Relaxed structures: CdGeP2

In CdGeP2, one Ge atom in 7 was replaced by Al or In. All runs used one cell of 28 atoms, in which the atoms and the lattice relaxed.

Al substituting for Ge in CdGeP2 (R3m), 1 in 7, relaxed in PBEsol (Quantum ESPRESSO):
{"group": "R3", "cell": {"a": 10.521, "c": 19.768}, "sites": [["Al", "3a", 0, 0, 0.924], ["Cd", "3a", 0, 0, 0.4315], ["Cd", "9b", 0.049, 0.8071, 0.0978], ["Cd", "9b", 0.1437, 0.4316, 0.4313], ["Ge", "9b", 0.0464, 0.808, 0.5898], ["Ge", "9b", 0.1447, 0.4283, 0.922], ["P", "3a", 0, 0, 0.3015], ["P", "3a", 0, 0, 0.809], ["P", "9b", 0.0483, 0.8071, 0.9685], ["P", "9b", 0.0505, 0.8116, 0.4758], ["P", "9b", 0.1409, 0.4277, 0.3017], ["P", "9b", 0.1444, 0.43, 0.8078]]}

In substituting for Ge in CdGeP2 (R3m), 1 in 7, relaxed in PBEsol (Quantum ESPRESSO):
{"group": "R3", "cell": {"a": 10.58, "c": 19.827}, "sites": [["Cd", "3a", 0, 0, 0.8602], ["Cd", "9b", 0.0514, 0.8068, 0.5278], ["Cd", "9b", 0.1391, 0.4255, 0.8597], ["Ge", "9b", 0.0426, 0.8074, 0.0195], ["Ge", "9b", 0.1466, 0.4311, 0.3501], ["In", "3a", 0, 0, 0.35], ["P", "3a", 0, 0, 0.2266], ["P", "3a", 0, 0, 0.73], ["P", "9b", 0.0502, 0.8126, 0.9057], ["P", "9b", 0.0513, 0.7974, 0.3987], ["P", "9b", 0.1376, 0.4266, 0.7302], ["P", "9b", 0.1468, 0.4307, 0.236]]}
